Relaxed structures: Sc2In3N5

One point defect at a time was put into Sc2In3N5: Sc vacancy (site 2 of 2); In vacancy (site 1 of 3). The perfect cell has 30 atoms. Its lattice was held, and the atoms relaxed.

Sc2In3N5 (R3m), relaxed in r2SCAN:
{"group": "R3m", "cell": {"a": 3.507, "c": 42.551}, "sites": [["In", "3a", 0, 0, 0.1998], ["In", "3a", 0, 0, 0.4008], ["In", "3a", 0, 0, 0.9991], ["N", "3a", 0, 0, 0.1486], ["N", "3a", 0, 0, 0.35], ["N", "3a", 0, 0, 0.5511], ["N", "3a", 0, 0, 0.7518], ["N", "3a", 0, 0, 0.9479], ["Sc", "3a", 0, 0, 0.6001], ["Sc", "3a", 0, 0, 0.8008]]}

Sc2In3N5 (R3m), relaxed in PBEsol:
{"group": "R3m", "cell": {"a": 3.494, "c": 42.339}, "sites": [["In", "3a", 0, 0, 0.1997], ["In", "3a", 0, 0, 0.4009], ["In", "3a", 0, 0, 0.999], ["N", "3a", 0, 0, 0.1485], ["N", "3a", 0, 0, 0.35], ["N", "3a", 0, 0, 0.5511], ["N", "3a", 0, 0, 0.7519], ["N", "3a", 0, 0, 0.9477], ["Sc", "3a", 0, 0, 0.6001], ["Sc", "3a", 0, 0, 0.8009]]}

Sc2In3N5 (R3m), relaxed in r2SCAN+D3(BJ)-ATM:
{"group": "R3m", "cell": {"a": 3.499, "c": 42.442}, "sites": [["In", "3a", 0, 0, 0.0009], ["In", "3a", 0, 0, 0.5992], ["In", "3a", 0, 0, 0.8002], ["N", "3a", 0, 0, 0.0521], ["N", "3a", 0, 0, 0.2482], ["N", "3a", 0, 0, 0.449], ["N", "3a", 0, 0, 0.65], ["N", "3a", 0, 0, 0.8514], ["Sc", "3a", 0, 0, 0.1992], ["Sc", "3a", 0, 0, 0.3999]]}

A neutral Sc vacancy (site 2 of 2) in Sc2In3N5 (R3m), 30-atom cell, spin-polarized, relaxed in r2SCAN:
29
Lattice="0 -6.0747 0 -5.2608 3.0374 0 1.7536 -1.0125 -14.1836" pbc="T T T"
N -1.747 -5.058 -13.501
N -3.508 -2.032 -13.501
N -0.006 -2.021 -13.501
In -1.702 -5.032 -11.349
In -3.507 -2.085 -11.349
In -0.052 -1.995 -11.349
N -3.507 0 -10.917
N -1.754 -3.037 -10.606
N 0 0 -10.606
Sc 0.001 -6.075 -8.506
Sc -1.753 -3.039 -8.506
N -0.226 -4.181 -7.731
N -3.506 -3.788 -7.731
N -1.526 -1.144 -7.729
In 0.004 -4.048 -5.632
In -1.759 -1.009 -5.63
In -3.507 2.021 -5.632
N -3.508 -2.017 -4.878
N 0.007 -2.029 -4.882
N -1.761 1.009 -4.878
Sc -3.508 -2.024 -2.811
Sc 0.001 -2.025 -2.816
Sc -1.755 1.012 -2.811
N -1.752 -3.036 -2.211
N -3.509 0.001 -2.209
N 0 -0.002 -2.211
In -1.747 -3.034 -0.054
In -3.514 0.004 -0.053
In 0 -0.007 -0.054

A neutral Sc vacancy (site 2 of 2) in Sc2In3N5 (R3m), 30-atom cell, spin-polarized, relaxed in PBEsol:
29
Lattice="0 -6.0524 0 -5.2415 3.0262 0 1.7472 -1.0087 -14.113" pbc="T T T"
N -1.74 -5.04 -13.435
N -3.495 -2.025 -13.435
N -0.006 -2.014 -13.435
In -1.707 -5.02 -11.283
In -3.494 -2.064 -11.283
In -0.04 -1.995 -11.283
N -3.494 0 -10.842
N -1.747 -3.026 -10.555
N 0 0 -10.555
Sc -1.747 -3.026 -8.458
Sc 0 0 -8.458
N -0.236 -4.171 -7.694
N -3.494 -3.763 -7.694
N -1.513 -1.144 -7.695
In 0.001 -4.035 -5.613
In -1.749 -1.008 -5.613
In -3.494 2.016 -5.613
N 0.01 -2.023 -4.853
N -3.494 -2.005 -4.849
N -1.758 1.003 -4.849
Sc -3.494 -2.016 -2.796
Sc 0.001 -2.018 -2.8
Sc -1.748 1.008 -2.796
N -1.746 -3.026 -2.208
N -3.496 0.001 -2.206
N 0 -0.002 -2.208
In -1.74 -3.022 -0.059
In -3.502 0.004 -0.057
In 0 -0.009 -0.059

A neutral Sc vacancy (site 2 of 2) in Sc2In3N5 (R3m), 30-atom cell, spin-polarized, relaxed in r2SCAN+D3(BJ)-ATM:
29
Lattice="0 -6.061 0 -5.249 3.0305 0 1.7497 -1.0102 -14.1474" pbc="T T T"
N -1.745 -5.047 -13.463
N -3.501 -2.026 -13.463
N -0.007 -2.016 -13.463
In -1.7 -5.021 -11.316
In -3.5 -2.078 -11.316
In -0.05 -1.991 -11.316
N -3.5 0 -10.874
N -1.75 -3.03 -10.577
N -0.001 0 -10.577
Sc 0.01 -6.061 -8.485
Sc -1.745 -3.039 -8.485
N -0.203 -4.164 -7.724
N -3.494 -3.804 -7.724
N -1.527 -1.139 -7.71
In 0.004 -4.037 -5.624
In -1.76 -1.004 -5.612
In -3.5 2.015 -5.624
N -3.504 -2.014 -4.867
N 0.004 -2.023 -4.874
N -1.757 1.011 -4.867
Sc -3.502 -2.019 -2.804
Sc -0.001 -2.02 -2.81
Sc -1.752 1.012 -2.804
N -1.75 -3.028 -2.205
N -3.503 0.002 -2.204
N -0.002 -0.001 -2.205
In -1.745 -3.026 -0.053
In -3.507 0.004 -0.052
In -0.001 -0.006 -0.053

A neutral In vacancy (site 1 of 3) in Sc2In3N5 (R3m), 30-atom cell, spin-polarized, relaxed in r2SCAN:
29
Lattice="0 -6.0747 0 -5.2608 3.0374 0 1.7536 -1.0125 -14.1836" pbc="T T T"
N -0.248 -2.169 -13.366
N -3.507 -1.738 -13.366
N -1.509 0.871 -13.367
In -3.506 -2.033 -11.252
In 0.008 -2.022 -11.252
In -1.761 1.017 -11.253
N -1.756 -3.039 -10.538
N -3.507 0.003 -10.538
N 0.002 -0.001 -10.541
Sc -1.753 -3.038 -8.44
Sc -3.507 0 -8.44
Sc 0 0 -8.444
N 0 -4.051 -7.863
N -1.752 -1.012 -7.863
N -3.508 2.025 -7.863
In 0 -4.058 -5.677
In -1.746 -1.009 -5.677
In -3.514 2.029 -5.677
N -3.498 -2.02 -4.954
N 0 -2.036 -4.954
N -1.763 1.018 -4.954
Sc -3.536 -2.041 -2.855
Sc 0 -1.992 -2.855
Sc -1.725 0.996 -2.855
N 0 0 -2.4
N -1.754 -3.037 -2.258
N -3.507 0 -2.258
In -1.754 -3.038 -0.158
In -3.507 0.001 -0.158

A neutral In vacancy (site 1 of 3) in Sc2In3N5 (R3m), 30-atom cell, spin-polarized, relaxed in PBEsol:
29
Lattice="0 -6.0524 0 -5.2415 3.0262 0 1.7472 -1.0087 -14.113" pbc="T T T"
N -0.216 -2.143 -13.314
N -3.494 -1.768 -13.314
N -1.53 0.883 -13.314
In -3.495 -2.026 -11.216
In 0.007 -2.013 -11.216
In -1.757 1.014 -11.216
N -1.751 -3.027 -10.48
N -3.495 0.004 -10.48
N 0.002 -0.001 -10.483
Sc -1.747 -3.026 -8.401
Sc -3.495 0 -8.401
Sc -0.001 0 -8.404
N 0 -4.036 -7.823
N -1.747 -1.008 -7.823
N -3.496 2.018 -7.825
In 0 -4.043 -5.649
In -1.74 -1.005 -5.649
In -3.501 2.022 -5.65
N -3.485 -2.012 -4.914
N 0 -2.028 -4.914
N -1.756 1.014 -4.914
Sc -3.502 -2.022 -2.833
Sc 0.001 -2.008 -2.833
Sc -1.739 1.004 -2.833
N 0.001 0 -2.424
N -1.747 -3.026 -2.242
N -3.494 0 -2.242
In -1.746 -3.026 -0.13
In -3.494 -0.001 -0.13

A neutral In vacancy (site 1 of 3) in Sc2In3N5 (R3m), 30-atom cell, spin-polarized, relaxed in r2SCAN+D3(BJ)-ATM:
29
Lattice="0 -6.061 0 -5.249 3.0305 0 1.7497 -1.0102 -14.1474" pbc="T T T"
N -0.237 -2.157 -13.336
N -3.499 -1.747 -13.336
N -1.513 0.874 -13.337
In -3.499 -2.03 -11.225
In 0.009 -2.016 -11.225
In -1.759 1.016 -11.226
N -1.751 -3.031 -10.512
N -3.499 0.001 -10.512
N 0.001 0 -10.514
Sc -1.749 -3.03 -8.419
Sc -3.499 0 -8.419
Sc 0 0 -8.422
N 0 -4.042 -7.842
N -1.749 -1.01 -7.842
N -3.5 2.021 -7.844
In 0 -4.048 -5.662
In -1.743 -1.007 -5.662
In -3.506 2.024 -5.662
N -3.491 -2.016 -4.94
N 0 -2.03 -4.94
N -1.758 1.015 -4.94
Sc -3.528 -2.037 -2.845
Sc 0 -1.987 -2.845
Sc -1.721 0.994 -2.846
N 0 0 -2.379
N -1.75 -3.031 -2.254
N -3.499 0 -2.254
In -1.749 -3.031 -0.159
In -3.499 0 -0.159
